Computed properties of CdHg2Zn2S5 (C2221)

CdHg2Zn2S5 was modelled from MgHg2Zn2Te5 (I-4m2; itself made from MgHg4Te5 by substitution) by rearranging the Mg and Zn atoms into a pattern of space group C2221, then replacing Te by S, then replacing Mg by Cd.

How was it computed?
Structure relaxed by r2SCAN in the program VASP. Also run on that structure: the hybrid HSE06 (VASP). Relaxed separately: PBEsol (VASP).

Computing times, on virtual CPUs of a shared Intel Xeon server
Method | k-points | One run
r2SCAN (VASP) | 4×4×4 | 3.4 min on 12 CPUs
PBEsol (VASP) | 4×4×4 | 4 min on 4 CPUs
HSE06 (VASP) | 2×2×2 | 4.4 min on 16 CPUs
HSE12s (VASP) | 2×2×2 | 5 min on 16 CPUs
One run is the wall time to compute the 20-atom cell from scratch, at fixed geometry with those k-points, plus any analysis of its bands, orbitals and charges, which differs between methods.

Spin-orbit coupling is left out of the properties listed below, though the crystal holds Hg. The formation energy's elemental references include the S8 molecule.

What does the calculation predict?
Band gap (eV): r2SCAN gives 0.88, HSE06 gives 1.50, PBEsol gives 0.47
Formation energy (eV/atom): r2SCAN gives −0.614, PBEsol gives −0.505
Volume per atom (Å³): r2SCAN gives 23.17, PBEsol gives 22.68
Harmonic-mean electron mass (m_e): r2SCAN gives 0.118, PBEsol gives 0.073
Harmonic-mean hole mass (m_e): r2SCAN gives 0.30, PBEsol gives 0.20

In r2SCAN the gap is direct; the valence edge is mainly S p; the conduction edge is mainly S s and Hg s.

What is known of its stability?
At 0 K, the machine-learned potential PET-OMAD-S finds no imaginary vibration in a supercell of 80 atoms.

Where are the atoms?
Orthorhombic, C2221 (No. 20), with a = 5.684 Å, b = 28.655 Å, c = 5.690 Å
Zn 4b (0, 0.2501, 1/4), 4b (0, 0.6580, 1/4)
Cd 4b (0, 0.1583, 3/4)
S 4a (0.757, 0, 0), 8c (0.267, 0.1101, 0.012), 8c (0.265, 0.2066, 0.484)
Hg 4b (0, 0.0566, 1/4), 4b (0, 0.4466, 1/4)